Computed properties of RuIrCu2Al4 (Pmmm)

This crystal was derived from PtNiCu2Al4 (Pmmm; itself made from CoNiAl2 by substitution) by replacing Pt by Ru, then replacing Ni by Ir.

GPAW relaxed the cell in PBEsol, with GPAW's PBE PAW data sets, plane waves to 600 eV, Gaussian smearing of 0.1 eV. A copy was also relaxed with the machine-learned potential MACE-MPA-0.

Computing times, on virtual CPUs of a shared server
Method | k-points | One run
PBEsol (GPAW) | 12×6×6 | 2.3 min on 8 CPUs
r2SCAN (VASP) | 12×6×6 | not given
MACE-MPA-0 | n/a | under 1 s on 1 CPU
One run is the wall time to compute the 8-atom cell from scratch, at fixed geometry with those k-points, plus any analysis of its bands, orbitals and charges, which differs between methods.

The density of states is a broadened average over interpolated bands, and can be 20% or more from the value at the Fermi level itself.

The crystal is orthorhombic (Pmmm). Its primitive cell in fractional coordinates:
a, b, c = 3.021, 5.786, 6.016 Å; α, β, γ = 90°, 90°, 90°
Al 0 0.7485 0.7463
Al 0 0.2515 0.7463
Al 0 0.7485 0.2537
Al 0 0.2515 0.2537
Ir 0.5 0.5 0
Cu 0.5 0 0
Cu 0.5 0 0.5
Ru 0.5 0.5 0.5

Method | Formation energy (eV/atom) | Volume per atom (Å³) | Bulk modulus (GPa) | Density of states at E_F (states/eV per atom)
PBEsol | −0.542 | 13.15 | n/a | 0.25
MACE-MPA-0 | −0.567 | 13.35 | 171 | n/a

It has no band gap in PBEsol.

At 0 K, MACE-MPA-0 finds no imaginary vibration in a supercell of 16 atoms.